Relaxed structures: Zn2GeSiN4

One point defect at a time was put into Zn2GeSiN4: Zn vacancy (4-fold site); Ge-on-Zn antisite (4-fold site); Zn vacancy (3-fold site). The perfect cell has 32 atoms. Its lattice was held, and the atoms relaxed.

Zn2GeSiN4 (Pm), relaxed in r2SCAN:
{"group": "Pm", "cell": {"a": 4.425, "b": 3.088, "c": 6.433, "beta": 90.19}, "sites": [["Ge", "1a", 0.986, 0, 0.5029], ["N", "1a", 0.703, 0, 0.7292], ["N", "1a", 0.7813, 0, 0.2657], ["N", "1b", 0.2355, 0.5, 0.5323], ["N", "1b", 0.2855, 0.5, 0.9731], ["Si", "1b", 0.4827, 0.5, 0.753], ["Zn", "1a", 0.0143, 0, 0.0073], ["Zn", "1b", 0.5117, 0.5, 0.2365]]}

Zn2GeSiN4 (Pm), relaxed in PBEsol:
{"group": "Pm", "cell": {"a": 4.425, "b": 3.091, "c": 6.4, "beta": 90.22}, "sites": [["Ge", "1a", 0.9869, 0, 0.5018], ["N", "1a", 0.7052, 0, 0.731], ["N", "1a", 0.779, 0, 0.2636], ["N", "1b", 0.2384, 0.5, 0.5302], ["N", "1b", 0.2834, 0.5, 0.9751], ["Si", "1b", 0.4839, 0.5, 0.7541], ["Zn", "1a", 0.013, 0, 0.0055], ["Zn", "1b", 0.5103, 0.5, 0.2387]]}

Zn2GeSiN4 (Pm), relaxed in r2SCAN+rVV10+SOC:
{"group": "Pm", "cell": {"a": 4.412, "b": 3.081, "c": 6.413, "beta": 90.2}, "sites": [["Ge", "1a", 0.9869, 0, 0.5024], ["N", "1a", 0.7047, 0, 0.7297], ["N", "1a", 0.7805, 0, 0.2654], ["N", "1b", 0.2371, 0.5, 0.5316], ["N", "1b", 0.2849, 0.5, 0.9733], ["Si", "1b", 0.4838, 0.5, 0.7534], ["Zn", "1a", 0.0125, 0, 0.0065], ["Zn", "1b", 0.5096, 0.5, 0.2376]]}

A neutral Zn vacancy (4-fold site) in Zn2GeSiN4 (Pm), 32-atom cell, relaxed in r2SCAN:
31
Lattice="-4.4246 6.1756 -0.0076 -4.4246 -6.1756 -0.0076 -4.4139 0 6.4253" pbc="T T T"
N -7.542 -1.56 0.121
N -7.542 1.56 0.121
N -3.18 -1.568 0.173
N -3.18 1.568 0.173
Si -6.708 -1.533 1.562
Si -2.283 -1.528 1.609
Si -6.708 1.533 1.562
Si -2.283 1.528 1.609
N -5.737 -3.099 1.733
N -5.722 0 1.681
N -5.737 3.099 1.733
N -1.405 0 1.817
N -3.399 -1.56 3.011
N -7.815 -1.538 2.961
N -7.815 1.538 2.961
N -3.399 1.56 3.011
Ge -8.906 0 3.112
Ge -4.478 -3.104 3.178
Ge -4.493 0 3.186
Ge -4.478 3.104 3.178
N -9.824 -3.059 4.71
N -9.781 0 4.685
N -5.397 0 4.68
N -9.824 3.059 4.71
Zn -11.023 -1.502 4.896
Zn -11.023 1.502 4.896
Zn -6.486 -1.511 5.001
Zn -6.486 1.511 5.001
Zn -8.784 -3.16 6.378
Zn -8.782 0 6.361
Zn -8.784 3.16 6.378

A neutral Zn vacancy (4-fold site) in Zn2GeSiN4 (Pm), 32-atom cell, relaxed in PBEsol:
31
Lattice="-4.4254 6.1811 -0.0084 -4.4254 -6.1811 -0.0084 -4.4135 0 6.3915" pbc="T T T"
N -7.558 -1.557 0.111
N -7.558 1.557 0.111
N -3.189 -1.572 0.157
N -3.189 1.572 0.157
Si -6.702 -1.534 1.548
Si -6.702 1.534 1.548
Si -2.278 -1.529 1.591
Si -2.278 1.529 1.591
N -5.727 -3.101 1.712
N -5.711 0 1.663
N -5.727 3.101 1.712
N -1.394 0 1.794
N -3.384 -1.562 3.008
N -7.797 -1.539 2.967
N -7.797 1.539 2.967
N -3.384 1.562 3.008
Ge -8.904 0 3.101
Ge -4.473 -3.106 3.169
Ge -4.487 0 3.18
Ge -4.473 3.106 3.169
N -9.836 -3.063 4.698
N -9.791 0 4.673
N -5.402 0 4.677
N -9.836 3.063 4.698
Zn -11.028 -1.504 4.86
Zn -6.51 -1.514 4.941
Zn -11.028 1.504 4.86
Zn -6.51 1.514 4.941
Zn -8.783 0 6.336
Zn -8.792 -3.164 6.355
Zn -8.792 3.164 6.355

A neutral Zn vacancy (4-fold site) in Zn2GeSiN4 (Pm), 32-atom cell, relaxed in r2SCAN+rVV10+SOC:
31
Lattice="-4.4122 6.1625 -0.0078 -4.4122 -6.1625 -0.0078 -4.4013 0 6.4054" pbc="T T T"
N -7.529 -1.548 0.121
N -7.529 1.548 0.121
N -3.176 -1.567 0.169
N -3.176 1.567 0.169
Si -6.684 -1.528 1.556
Si -2.272 -1.525 1.598
Si -6.684 1.528 1.556
Si -2.272 1.525 1.598
N -5.715 -3.091 1.723
N -5.698 0 1.678
N -5.715 3.091 1.723
N -1.391 0 1.802
N -3.381 -1.557 3.004
N -7.782 -1.535 2.963
N -7.782 1.535 2.963
N -3.381 1.557 3.004
Ge -8.879 0 3.105
Ge -4.462 -3.097 3.171
Ge -4.475 0 3.184
Ge -4.462 3.097 3.171
N -9.802 -3.054 4.696
N -9.758 0 4.672
N -5.37 0 4.684
N -9.802 3.054 4.696
Zn -11.001 -1.498 4.874
Zn -11.001 1.498 4.874
Zn -6.482 -1.506 4.969
Zn -6.482 1.506 4.969
Zn -8.762 0 6.345
Zn -8.768 -3.156 6.361
Zn -8.768 3.156 6.361

A neutral Ge-on-Zn antisite (4-fold site) in Zn2GeSiN4 (Pm), 32-atom cell, relaxed in r2SCAN:
32
Lattice="-4.4246 6.1756 -0.0076 -4.4246 -6.1756 -0.0076 -4.4139 0 6.4253" pbc="T T T"
N -7.55 -1.501 0.086
N -7.55 1.501 0.086
N -3.14 -1.555 0.182
N -3.14 1.555 0.182
Si -6.704 -1.543 1.549
Si -6.704 1.543 1.549
Si -2.295 -1.536 1.625
Si -2.295 1.536 1.625
N -5.746 -3.088 1.718
N -5.736 0 1.69
N -5.746 3.088 1.718
N -1.56 0 2.108
N -3.413 -1.595 3.006
N -7.815 -1.531 2.952
N -7.815 1.531 2.952
N -3.413 1.595 3.006
Ge -4.437 0 3.097
Ge -4.501 -3.105 3.181
Ge -8.925 0 3.22
Ge -4.501 3.105 3.181
N -5.29 0 4.643
N -9.815 -3.085 4.705
N -9.815 3.085 4.705
Zn -10.974 -1.524 4.822
N -9.746 0 4.788
Zn -10.974 1.524 4.822
Zn -6.542 -1.526 4.925
Zn -6.542 1.526 4.925
Zn -8.763 -3.087 6.36
Zn -8.74 0 6.416
Ge -4.408 0 6.393
Zn -8.763 3.087 6.36

A neutral Ge-on-Zn antisite (4-fold site) in Zn2GeSiN4 (Pm), 32-atom cell, relaxed in PBEsol:
32
Lattice="-4.4254 6.1811 -0.0084 -4.4254 -6.1811 -0.0084 -4.4135 0 6.3915" pbc="T T T"
Zn -4.327 0 0
N -7.569 -1.505 0.081
N -7.569 1.505 0.081
N -3.146 -1.559 0.162
N -3.146 1.559 0.162
Si -6.697 -1.543 1.535
Si -6.697 1.543 1.535
Si -2.286 -1.541 1.605
Si -2.286 1.541 1.605
N -5.734 -3.09 1.698
N -5.727 0 1.664
N -5.734 3.09 1.698
N -1.541 0 2.08
N -3.392 -1.597 3.003
N -7.796 -1.531 2.958
N -7.796 1.531 2.958
N -3.392 1.597 3.003
Ge -4.426 0 3.08
Ge -4.495 -3.109 3.176
Ge -8.917 0 3.216
Ge -4.495 3.109 3.176
N -5.313 0 4.617
N -9.827 -3.086 4.696
N -9.827 3.086 4.696
Zn -10.986 -1.524 4.788
N -9.763 0 4.777
Zn -10.986 1.524 4.788
Zn -6.558 -1.531 4.868
Zn -6.558 1.531 4.868
Zn -8.774 -3.089 6.341
Zn -8.774 3.089 6.341
Ge -4.429 0 6.364

A neutral Ge-on-Zn antisite (4-fold site) in Zn2GeSiN4 (Pm), 32-atom cell, relaxed in r2SCAN+rVV10+SOC:
32
Lattice="-4.4122 6.1625 -0.0078 -4.4122 -6.1625 -0.0078 -4.4013 0 6.4054" pbc="T T T"
Zn -4.317 0 -0.003
N -7.536 -1.496 0.086
N -7.536 1.496 0.086
N -3.131 -1.553 0.178
N -3.131 1.553 0.178
Si -6.681 -1.539 1.541
Si -6.681 1.539 1.541
Si -2.281 -1.533 1.616
Si -2.281 1.533 1.616
N -5.722 -3.08 1.709
N -5.714 0 1.681
N -5.722 3.08 1.709
N -1.549 0 2.107
N -3.395 -1.593 3
N -7.784 -1.527 2.951
N -7.784 1.527 2.951
N -3.395 1.593 3
Ge -4.417 0 3.087
Ge -4.485 -3.099 3.175
Ge -8.895 0 3.218
Ge -4.485 3.099 3.175
N -5.279 0 4.625
N -9.792 -3.079 4.693
N -9.792 3.079 4.693
Zn -10.953 -1.52 4.801
N -9.723 0 4.78
Zn -10.953 1.52 4.801
Zn -6.537 -1.522 4.895
Zn -6.537 1.522 4.895
Zn -8.747 -3.08 6.346
Zn -8.747 3.08 6.346
Ge -4.406 0 6.37

A neutral Zn vacancy (3-fold site) in Zn2GeSiN4 (Pm), 32-atom cell, relaxed in r2SCAN:
31
Lattice="-4.4246 6.1756 -0.0076 -4.4246 -6.1756 -0.0076 -4.4139 0 6.4253" pbc="T T T"
N -7.556 1.544 0.14
N -3.171 -1.573 0.166
N -7.596 -1.515 0.158
N -3.222 1.544 0.262
Si -2.28 -1.555 1.599
Si -6.705 -1.533 1.592
Si -6.716 1.544 1.604
Si -2.297 1.544 1.612
N -5.748 -3.073 1.733
N -1.323 -0.015 1.741
N -5.752 0.004 1.758
N -5.752 3.084 1.758
N -7.887 1.544 2.901
N -7.806 -1.546 2.999
N -3.382 -1.542 3.006
N -3.352 1.544 3.08
Ge -4.464 -3.096 3.169
Ge -8.888 0.008 3.162
Ge -4.49 0.018 3.201
Ge -4.49 3.07 3.201
N -9.791 -3.095 4.739
N -9.812 -0.032 4.705
N -5.366 0.008 4.746
N -9.812 3.12 4.705
Zn -11.011 -1.61 4.887
Zn -6.586 -1.478 4.894
Zn -10.996 1.544 4.881
Zn -8.682 0.029 6.283
Zn -8.682 3.058 6.283
Zn -8.792 -6.137 6.359
Zn -8.792 -3.126 6.359

A neutral Zn vacancy (3-fold site) in Zn2GeSiN4 (Pm), 32-atom cell, relaxed in PBEsol:
31
Lattice="-4.4254 6.1811 -0.0084 -4.4254 -6.1811 -0.0084 -4.4135 0 6.3915" pbc="T T T"
N -7.607 -1.517 0.142
N -7.566 1.545 0.123
N -3.182 -1.574 0.151
N -3.234 1.545 0.246
Si -2.275 -1.555 1.581
Si -6.7 -1.536 1.573
Si -6.712 1.545 1.586
Si -2.29 1.545 1.594
N -5.737 -3.077 1.71
N -5.739 0.003 1.729
N -1.312 -0.014 1.718
N -5.739 3.087 1.729
N -7.872 1.545 2.899
N -7.793 -1.547 2.994
N -3.368 -1.543 3.002
N -3.338 1.545 3.071
Ge -4.457 -3.1 3.16
Ge -8.883 0.009 3.152
Ge -4.485 0.019 3.191
Ge -4.485 3.072 3.191
N -9.809 -3.105 4.723
N -9.822 -0.035 4.693
N -5.383 0.015 4.731
N -9.822 3.125 4.693
Zn -11.019 -1.613 4.845
Zn -10.996 1.545 4.844
Zn -6.594 -1.478 4.854
Zn -8.796 -6.143 6.332
Zn -8.796 -3.128 6.332
Zn -8.705 0.025 6.277
Zn -8.705 3.066 6.277

A neutral Zn vacancy (3-fold site) in Zn2GeSiN4 (Pm), 32-atom cell, relaxed in r2SCAN+rVV10+SOC:
31
Lattice="-4.4122 6.1625 -0.0078 -4.4122 -6.1625 -0.0078 -4.4013 0 6.4054" pbc="T T T"
N -7.538 1.541 0.138
N -3.167 -1.57 0.164
N -7.579 -1.512 0.156
N -3.208 1.541 0.249
Si -2.27 -1.55 1.591
Si -6.682 -1.531 1.583
Si -6.692 1.541 1.597
Si -2.284 1.541 1.6
N -5.724 -3.067 1.724
N -5.726 0.003 1.744
N -1.312 -0.014 1.732
N -5.726 3.078 1.744
N -7.854 1.541 2.901
N -7.778 -1.543 2.994
N -3.366 -1.538 3.002
N -3.335 1.541 3.069
Ge -4.446 -3.09 3.165
Ge -8.858 0.009 3.157
Ge -4.474 0.019 3.193
Ge -4.474 3.062 3.193
N -9.773 -3.101 4.724
N -9.79 -0.036 4.693
N -5.361 0.02 4.731
N -9.79 3.117 4.693
Zn -10.989 -1.611 4.865
Zn -6.577 -1.471 4.873
Zn -10.969 1.541 4.862
Zn -8.776 -6.123 6.344
Zn -8.776 -3.121 6.344
Zn -8.67 0.029 6.275
Zn -8.67 3.053 6.275
